Relaxed structures: Ca6SiGeO2

In Ca6SiGeO2, every Ca atom was replaced by Sr, Ba or Pb. Each began in the structure of Ca6SiGeO2, and the atoms and the lattice relaxed within its symmetry.

Ca6SiGeO2 (P4/mmm), relaxed in PBEsol (our DFT code):
{"group": "P4/mmm", "cell": {"a": 4.664, "c": 9.327}, "sites": [["Ca", "1c", 0.5, 0.5, 0], ["Ca", "1d", 0.5, 0.5, 0.5], ["Ca", "4i", 0, 0.5, 0.2493], ["Ge", "1b", 0, 0, 0.5], ["O", "2h", 0.5, 0.5, 0.2497], ["Si", "1a", 0, 0, 0]]}

Ca6SiGeO2 (P4/mmm), relaxed in LDA (VASP):
{"group": "P4/mmm", "cell": {"a": 4.604, "c": 9.206}, "sites": [["Ca", "1c", 0.5, 0.5, 0], ["Ca", "1d", 0.5, 0.5, 0.5], ["Ca", "4i", 0, 0.5, 0.2494], ["Ge", "1b", 0, 0, 0.5], ["O", "2h", 0.5, 0.5, 0.2498], ["Si", "1a", 0, 0, 0]]}

Ca6SiGeO2 (P4/mmm), relaxed in BEEF-vdW (VASP):
{"group": "P4/mmm", "cell": {"a": 4.748, "c": 9.495}, "sites": [["Ca", "1c", 0.5, 0.5, 0], ["Ca", "1d", 0.5, 0.5, 0.5], ["Ca", "4i", 0, 0.5, 0.2486], ["Ge", "1b", 0, 0, 0.5], ["O", "2h", 0.5, 0.5, 0.2493], ["Si", "1a", 0, 0, 0]]}

Ca6SiGeO2 (P4/mmm), relaxed in r2SCAN (VASP):
{"group": "P4/mmm", "cell": {"a": 4.711, "c": 9.421}, "sites": [["Ca", "1c", 0.5, 0.5, 0], ["Ca", "1d", 0.5, 0.5, 0.5], ["Ca", "4i", 0, 0.5, 0.2495], ["Ge", "1b", 0, 0, 0.5], ["O", "2h", 0.5, 0.5, 0.2498], ["Si", "1a", 0, 0, 0]]}

Ca6SiGeO2 (P4/mmm), relaxed in HISS (our DFT code):
{"group": "P4/mmm", "cell": {"a": 4.701, "c": 9.402}, "sites": [["Ca", "1c", 0.5, 0.5, 0], ["Ca", "1d", 0.5, 0.5, 0.5], ["Ca", "4i", 0, 0.5, 0.2494], ["Ge", "1b", 0, 0, 0.5], ["O", "2h", 0.5, 0.5, 0.2497], ["Si", "1a", 0, 0, 0]]}

Ca6SiGeO2 (P4/mmm), relaxed in HSE06 (our DFT code):
{"group": "P4/mmm", "cell": {"a": 4.71, "c": 9.419}, "sites": [["Ca", "1c", 0.5, 0.5, 0], ["Ca", "1d", 0.5, 0.5, 0.5], ["Ca", "4i", 0, 0.5, 0.2493], ["Ge", "1b", 0, 0, 0.5], ["O", "2h", 0.5, 0.5, 0.2496], ["Si", "1a", 0, 0, 0]]}

Sr6SiGeO2 (P4/mmm), unstable to distortion according to a learned potential, relaxed in LDA (VASP):
{"group": "P4/mmm", "cell": {"a": 4.944, "c": 9.887}, "sites": [["Ge", "1b", 0, 0, 0.5], ["O", "2h", 0.5, 0.5, 0.2499], ["Si", "1a", 0, 0, 0], ["Sr", "1c", 0.5, 0.5, 0], ["Sr", "1d", 0.5, 0.5, 0.5], ["Sr", "4i", 0, 0.5, 0.2494]]}

Sr6SiGeO2 (P4/mmm), unstable to distortion according to a learned potential, relaxed in r2SCAN (VASP):
{"group": "P4/mmm", "cell": {"a": 5.047, "c": 10.093}, "sites": [["Ge", "1b", 0, 0, 0.5], ["O", "2h", 0.5, 0.5, 0.2498], ["Si", "1a", 0, 0, 0], ["Sr", "1c", 0.5, 0.5, 0], ["Sr", "1d", 0.5, 0.5, 0.5], ["Sr", "4i", 0, 0.5, 0.2495]]}

Sr6SiGeO2 (P4/mmm), unstable to distortion according to a learned potential, relaxed in HSE06 (our DFT code):
{"group": "P4/mmm", "cell": {"a": 5.039, "c": 10.078}, "sites": [["Ge", "1b", 0, 0, 0.5], ["O", "2h", 0.5, 0.5, 0.2496], ["Si", "1a", 0, 0, 0], ["Sr", "1c", 0.5, 0.5, 0], ["Sr", "1d", 0.5, 0.5, 0.5], ["Sr", "4i", 0, 0.5, 0.2493]]}

Ba6SiGeO2 (P4/mmm), unstable to distortion according to a learned potential, relaxed in LDA (VASP):
{"group": "P4/mmm", "cell": {"a": 5.239, "c": 10.479}, "sites": [["Ba", "1c", 0.5, 0.5, 0], ["Ba", "1d", 0.5, 0.5, 0.5], ["Ba", "4i", 0, 0.5, 0.2491], ["Ge", "1b", 0, 0, 0.5], ["O", "2h", 0.5, 0.5, 0.2499], ["Si", "1a", 0, 0, 0]]}

Ba6SiGeO2 (P4/mmm), unstable to distortion according to a learned potential, relaxed in r2SCAN (VASP):
{"group": "P4/mmm", "cell": {"a": 5.367, "c": 10.734}, "sites": [["Ba", "1c", 0.5, 0.5, 0], ["Ba", "1d", 0.5, 0.5, 0.5], ["Ba", "4i", 0, 0.5, 0.2493], ["Ge", "1b", 0, 0, 0.5], ["O", "2h", 0.5, 0.5, 0.2499], ["Si", "1a", 0, 0, 0]]}

Ba6SiGeO2 (P4/mmm), unstable to distortion according to a learned potential, relaxed in HSE06 (our DFT code):
{"group": "P4/mmm", "cell": {"a": 5.364, "c": 10.729}, "sites": [["Ba", "1c", 0.5, 0.5, 0], ["Ba", "1d", 0.5, 0.5, 0.5], ["Ba", "4i", 0, 0.5, 0.249], ["Ge", "1b", 0, 0, 0.5], ["O", "2h", 0.5, 0.5, 0.2497], ["Si", "1a", 0, 0, 0]]}

Pb6SiGeO2 (P4/mmm), unstable to distortion according to a learned potential, relaxed in LDA (VASP):
{"group": "P4/mmm", "cell": {"a": 4.876, "c": 9.761}, "sites": [["Ge", "1b", 0, 0, 0.5], ["O", "2h", 0.5, 0.5, 0.2493], ["Pb", "1c", 0.5, 0.5, 0], ["Pb", "1d", 0.5, 0.5, 0.5], ["Pb", "4i", 0, 0.5, 0.2496], ["Si", "1a", 0, 0, 0]]}

Pb6SiGeO2 (P4/mmm), unstable to distortion according to a learned potential, relaxed in BEEF-vdW (VASP):
{"group": "P4/mmm", "cell": {"a": 5.059, "c": 10.124}, "sites": [["Ge", "1b", 0, 0, 0.5], ["O", "2h", 0.5, 0.5, 0.2489], ["Pb", "1c", 0.5, 0.5, 0], ["Pb", "1d", 0.5, 0.5, 0.5], ["Pb", "4i", 0, 0.5, 0.2483], ["Si", "1a", 0, 0, 0]]}

Pb6SiGeO2 (P4/mmm), unstable to distortion according to a learned potential, relaxed in r2SCAN (VASP):
{"group": "P4/mmm", "cell": {"a": 4.97, "c": 9.958}, "sites": [["Ge", "1b", 0, 0, 0.5], ["O", "2h", 0.5, 0.5, 0.2492], ["Pb", "1c", 0.5, 0.5, 0], ["Pb", "1d", 0.5, 0.5, 0.5], ["Pb", "4i", 0, 0.5, 0.2494], ["Si", "1a", 0, 0, 0]]}

Pb6SiGeO2 (P4/mmm), unstable to distortion according to a learned potential, relaxed in HISS (our DFT code):
{"group": "P4/mmm", "cell": {"a": 4.94, "c": 9.896}, "sites": [["Ge", "1b", 0, 0, 0.5], ["O", "2h", 0.5, 0.5, 0.249], ["Pb", "1c", 0.5, 0.5, 0], ["Pb", "1d", 0.5, 0.5, 0.5], ["Pb", "4i", 0, 0.5, 0.2492], ["Si", "1a", 0, 0, 0]]}

Pb6SiGeO2 (P4/mmm), unstable to distortion according to a learned potential, relaxed in HSE06 (our DFT code):
{"group": "P4/mmm", "cell": {"a": 4.956, "c": 9.928}, "sites": [["Ge", "1b", 0, 0, 0.5], ["O", "2h", 0.5, 0.5, 0.2491], ["Pb", "1c", 0.5, 0.5, 0], ["Pb", "1d", 0.5, 0.5, 0.5], ["Pb", "4i", 0, 0.5, 0.2491], ["Si", "1a", 0, 0, 0]]}

Pb6SiGeO2 (P4/mmm), held on the lattice of Ca6SiGeO2, relaxed in PBEsol (our DFT code):
{"group": "P4/mmm", "cell": {"a": 4.663, "c": 9.327}, "sites": [["Ge", "1b", 0, 0, 0.5], ["O", "2h", 0.5, 0.5, 0.2495], ["Pb", "1c", 0.5, 0.5, 0], ["Pb", "1d", 0.5, 0.5, 0.5], ["Pb", "4i", 0, 0.5, 0.2488], ["Si", "1a", 0, 0, 0]]}

Pb6SiGeO2 (P4/mmm), held on the lattice of Ca6SiGeO2, relaxed in LDA (VASP):
{"group": "P4/mmm", "cell": {"a": 4.603, "c": 9.207}, "sites": [["Ge", "1b", 0, 0, 0.5], ["O", "2h", 0.5, 0.5, 0.2495], ["Pb", "1c", 0.5, 0.5, 0], ["Pb", "1d", 0.5, 0.5, 0.5], ["Pb", "4i", 0, 0.5, 0.2492], ["Si", "1a", 0, 0, 0]]}

Pb6SiGeO2 (P4/mmm), held on the lattice of Ca6SiGeO2, relaxed in r2SCAN (VASP):
{"group": "P4/mmm", "cell": {"a": 4.711, "c": 9.423}, "sites": [["Ge", "1b", 0, 0, 0.5], ["O", "2h", 0.5, 0.5, 0.2496], ["Pb", "1c", 0.5, 0.5, 0], ["Pb", "1d", 0.5, 0.5, 0.5], ["Pb", "4i", 0, 0.5, 0.2489], ["Si", "1a", 0, 0, 0]]}

Pb6SiGeO2 (P4/mmm), held on the lattice of Ca6SiGeO2, relaxed in HSE06 (our DFT code):
{"group": "P4/mmm", "cell": {"a": 4.71, "c": 9.42}, "sites": [["Ge", "1b", 0, 0, 0.5], ["O", "2h", 0.5, 0.5, 0.2495], ["Pb", "1c", 0.5, 0.5, 0], ["Pb", "1d", 0.5, 0.5, 0.5], ["Pb", "4i", 0, 0.5, 0.2487], ["Si", "1a", 0, 0, 0]]}
